Crystal record: LiNiI3O9 (P-1)

The starting structure is that of AgPdI3O9 (P-1), with Pd replaced by Ni, and Ag replaced by Li.

VASP relaxed the atoms and the lattice in PBE+U, with PBE PAW potentials (Li_sv, O, Ni_pv, I), a 520 eV cutoff, Gaussian smearing of 0.05 eV, U = 6.2 eV on Ni d and 3×3×3 k-points along the computed cell's own vectors. r2SCAN was run once at that geometry, with no U, from the same starting spins. The spins are collinear and spin–orbit coupling is left out, so no moment has an orbital part. An atom's moment is the part within a sphere round it, so the atoms' moments needn't add up to the cell's. In a test, such moments on V to Ni lay typically 0.2 to 0.4 μB from measured ordered moments. In a test, a search of spin orders like the one below ended with antiparallel spins for three in four known antiferromagnets, and with parallel ones for seven in eight ferromagnets.

Computing times, on virtual CPUs of a shared server
Method | k-points | Work | Runs | Total CPU time
PBE+U (VASP) | 3×3×3 | 1 cell of 28 atoms, relaxed | 5 | 3.4 h
r2SCAN (VASP) | 3×3×3 | 1 cell of 28 atoms, fixed geometry | 1 | 75 min
A total includes any relaxation, mostly from another method's geometry, and further runs for band edges, spin states, other properties or references, whose cells and meshes can differ.

The atoms moved far, or the cell changed much in shape, as it relaxed. So its bonds may not be those of the starting structure. The PBE+U formation energy is against the pure elements, each relaxed by the same method but with no U on Ni. It includes the fitted corrections of Wang et al. (2021) that the Materials Project uses: −0.687 eV for each O and −2.541 eV for each Ni. In a test on known compounds, such values lay typically 0.05 eV per atom from measured enthalpies, and over 0.18 in one case of ten. It doesn't show whether the crystal is stable against other compounds.

The crystal is triclinic (P-1). Its 28-atom cell in JSON:
{"lattice_angstrom": [[7.5496, 0.2484, -0.0383], [1.389, 8.0064, -0.7349], [2.1658, 3.0772, 6.7872]], "species": ["Li", "Li", "O", "O", "O", "O", "O", "O", "O", "O", "O", "O", "O", "O", "O", "O", "O", "O", "O", "O", "Ni", "Ni", "I", "I", "I", "I", "I", "I"], "fractional": [[0.3333, 0.2884, 0.1254], [0.6667, 0.7116, 0.8746], [0.1691, 0.2004, 0.4128], [0.8309, 0.7996, 0.5872], [0.07, 0.2193, 0.7786], [0.93, 0.7807, 0.2214], [0.2885, 0.4564, 0.5069], [0.7115, 0.5436, 0.4931], [0.076, 0.8645, 0.7742], [0.924, 0.1355, 0.2258], [0.2156, 0.5465, 0.0265], [0.7844, 0.4535, 0.9735], [0.4615, 0.7495, 0.7226], [0.5385, 0.2505, 0.2774], [0.739, 0.0568, 0.9677], [0.261, 0.9432, 0.0323], [0.7501, 0.1612, 0.5845], [0.2499, 0.8388, 0.4155], [0.4559, 0.2968, 0.8432], [0.5441, 0.7032, 0.1568], [0.0, 0.0, 0.5], [0.0, 0.0, 0.0], [0.2826, 0.2204, 0.5869], [0.7174, 0.7796, 0.4131], [0.2411, 0.6591, 0.7709], [0.7589, 0.3409, 0.2291], [0.7113, 0.2649, 0.7753], [0.2887, 0.7351, 0.2247]]}

Spin moments in μB, in the same order of atoms:
PBE+U: 0.00 0.00 0.02 0.02 −0.02 −0.02 0.00 0.00 0.00 0.00 0.00 0.00 0.00 0.00 −0.02 −0.02 0.02 0.02 0.00 0.00 1.80 −1.79 0.00 0.00 0.00 0.00 0.00 0.00
r2SCAN: 0.00 0.00 0.03 0.03 −0.04 −0.04 0.00 0.00 0.01 0.01 0.00 0.00 0.00 0.00 −0.04 −0.04 0.03 0.03 0.00 0.00 1.70 −1.68 0.00 0.00 0.00 0.00 0.00 0.00

Net spin moment of the 28-atom cell: PBE+U gives 0.00 μB, r2SCAN gives 0.00 μB
Formation energy: PBE+U gives −1.088 eV/atom
Volume: PBE+U gives 15.18 Å³ per atom

In PBE+U the state given has antiparallel spins that cancel, and a gap at the computed k-points. Its spins started with sizes of 3 μB on Ni. The crystal was first relaxed from a start with parallel spins, and one other pattern of signs was then tried at that geometry. That lay 4 meV per atom of Ni below the first state, so it was relaxed in its turn and is the one given. The first had parallel spins, with a net moment of 4.00 μB for this cell. So small a difference leaves the true order open. The relaxation kept the symmetry of the atoms and their starting spins. Any distortions of under 0.02 Å were then averaged out.